Relaxed structures: ZrC

Films of ZrC with (001) faces were cut to different thicknesses. Each has the bulk's composition, and bare surfaces. The in-plane lattice was held at the bulk's, and all atoms relaxed.

The (001) surface of ZrC (Fm-3m), 4.7 Å film, relaxed in PBE (VASP):
4
Lattice="3.3308 0 0 0 3.3308 0 0 0 15.3552" pbc="T T F"
C 0 0 6.572
Zr 1.665 1.665 6.572
Zr 0 0 8.783
C 1.665 1.665 8.783
